Computed properties of Y3Ag2Al (P4/mmm)

The starting structure is a calculated one from the Open Quantum Materials Database.

Our DFT code relaxed the cell in r2SCAN, with our DFT code's soft PAW datasets, plane waves to 500 eV, Gaussian smearing of 0.1 eV. A copy was also relaxed with PBEsol (our DFT code).

Computing times, on virtual CPUs of a shared AMD EPYC server
Method | k-points | One run
r2SCAN (our DFT code) | 10×10×3 | 29 s on 1 CPU
PBEsol (our DFT code) | 10×10×3 | 15 s on 1 CPU
MN12-L (VASP) | 10×10×3 | not given
SCAN (VASP) | 10×10×3 | not given
HSE06 (our DFT code) | 8×8×3 | 32 s on 4 CPUs
One run is the wall time to compute the 6-atom cell from scratch, at fixed geometry with those k-points, plus any analysis of its bands, orbitals and charges, which differs between methods.

The plasma energy is the unscreened one, from the bands' slopes on the Fermi surface, which was sampled on a fine grid of its own, and not on the k-mesh. It is not the plasmon's energy, which is shifted by transitions between bands. Among metals that have been measured, Drude fits to optical data mostly come within 10% of such values for simple and noble metals. They are up to about 40% lower for transition metals and their compounds, and lower still for strongly correlated ones. The mean over directions is a root mean square. The product ρλ of resistivity and mean free path follows from the Fermi surface alone, which was sampled on a fine grid of its own, and not on the k-mesh. It assumes one mean free path λ for all electrons, and gives neither ρ nor λ by itself. The smaller it is, the less resistivity a thin film's or wire's surfaces add. As a guide to real films it is rough: among metals that have been measured, fits to resistivity against thickness match it for some, and are larger for most, at times tenfold. The mean over directions is a harmonic one, and can be far from the value in any one direction: here the values in the basal plane and along c differ by a factor of up to 1.6.

Property | r2SCAN | PBEsol
Formation energy (eV/atom) | −0.392 | −0.382
Volume per atom (Å³) | 23.74 | 22.93
Drude plasma energy (mean over directions), in eV | 3.41 | 3.17
Resistivity times mean free path, ρλ (mean over directions), in 10⁻¹⁶ Ω m² | 20.5 | 21.9

It has no band gap in r2SCAN. It has none in HSE06 either.

At 0 K, PBEsol finds an imaginary vibration in a supercell of 192 atoms, which may only come from too few k-points, though PBEsol in the program VASP finds no imaginary vibration at the zone centre.

The crystal is tetragonal (P4/mmm). Its primitive cell in JSON:
{"lattice_angstrom": [[3.601, 0.0, 0.0], [0.0, 3.601, 0.0], [0.0, 0.0, 10.9837]], "species": ["Al", "Y", "Y", "Y", "Ag", "Ag"], "fractional": [[0.5, 0.5, 0.5], [0.0, 0.0, 0.0], [0.0, 0.0, 0.334], [0.0, 0.0, 0.666], [0.5, 0.5, 0.1711], [0.5, 0.5, 0.8289]]}